Monoclinic Mn2Ti2Sb2O11 from first principles

The starting structure is that of Bi2Ti4O11 (C2/m), with the Ti on one of its sites replaced by Mn, and Bi replaced by Sb.

Method
VASP relaxed the atoms and the lattice in PBE+U, with PBE PAW potentials (O, Ti_pv, Mn_pv, Sb), a 520 eV cutoff, Gaussian smearing of 0.05 eV, U = 3.9 eV on Mn d and 6×6×6 k-points along the computed cell's own vectors. r2SCAN was run once at that geometry, with no U, from the same starting spins. The spins are collinear and spin–orbit coupling is left out, so no moment has an orbital part. An atom's moment is the part within a sphere round it, so the atoms' moments needn't add up to the cell's. In a test, such moments on V to Ni lay typically 0.2 to 0.4 μB from measured ordered moments. In a test, a search of spin orders like the one below ended with antiparallel spins for three in four known antiferromagnets, and with parallel ones for seven in eight ferromagnets.

Computing times, on virtual CPUs of a shared server
Method | k-points | Work | Runs | Total CPU time
PBE+U (VASP) | 6×6×6 | 1 cell of 17 atoms, relaxed | 3 | 2.1 h
r2SCAN (VASP) | 6×6×6 | 1 cell of 17 atoms, fixed geometry | 1 | 92 min
A total includes any relaxation, mostly from another method's geometry, and further runs for band edges, spin states, other properties or references, whose cells and meshes can differ.

A machine-learned potential finds that the relaxed structure, once disturbed, distorts and gains about 9 meV per atom or more. The PBE+U formation energy is against the pure elements, each relaxed by the same method but with no U on Mn. It includes the fitted corrections of Wang et al. (2021) that the Materials Project uses: −0.687 eV for each O and −1.668 eV for each Mn. In a test on known compounds, such values lay typically 0.05 eV per atom from measured enthalpies, and over 0.18 in one case of ten. It doesn't show whether the crystal is stable against other compounds.

Results
Net spin moment of the 17-atom cell: PBE+U gives 6.00 μB, r2SCAN gives 5.99 μB
Formation energy: PBE+U gives −2.333 eV/atom
Volume: PBE+U gives 12.05 Å³ per atom

In PBE+U the state given has parallel spins, and a gap at the computed k-points. Its spins started with sizes of 0.6 μB on Ti and 5 μB on Mn. The crystal was first relaxed from a start with parallel spins, and one other pattern of signs was then tried at that geometry. The first state is the one given. The other had antiparallel spins that cancel, and lay 4 meV per atom of Mn above it. So small a difference leaves the true order open. The relaxation kept the symmetry of the atoms and their starting spins. Any distortions of under 0.02 Å were then averaged out.

Structure
The crystal is monoclinic (C2/m). Its 17-atom cell in JSON:
{"lattice_angstrom": [[0.0, -3.7399, 0.0], [-7.4549, 1.8699, 0.0977], [-0.3693, 1.8699, -7.3451]], "species": ["O", "O", "O", "O", "O", "O", "O", "O", "O", "O", "O", "Ti", "Ti", "Mn", "Mn", "Sb", "Sb"], "fractional": [[0.7092, 0.3766, 0.0417], [0.2908, 0.6234, 0.9583], [0.6253, 0.8875, 0.3631], [0.3747, 0.1125, 0.6369], [0.4324, 0.5359, 0.329], [0.5676, 0.4641, 0.671], [0.7923, 0.8359, 0.7487], [0.2077, 0.1641, 0.2513], [0.1408, 0.7105, 0.5712], [0.8592, 0.2895, 0.4288], [0.5, 0.0, 0.0], [0.6614, 0.0912, 0.2316], [0.3386, 0.9088, 0.7684], [0.614, 0.6944, 0.5337], [0.386, 0.3056, 0.4663], [0.1161, 0.3731, 0.8591], [0.8839, 0.6269, 0.1409]]}

Spin moments in μB, in the same order of atoms:
PBE+U: 0.00 0.00 −0.01 −0.01 −0.09 −0.09 −0.02 −0.02 −0.02 −0.02 0.00 0.03 0.03 3.04 3.04 0.01 0.01
r2SCAN: 0.00 0.00 0.03 0.03 −0.04 −0.04 0.00 0.00 0.05 0.05 0.00 0.03 0.03 2.82 2.82 0.01 0.01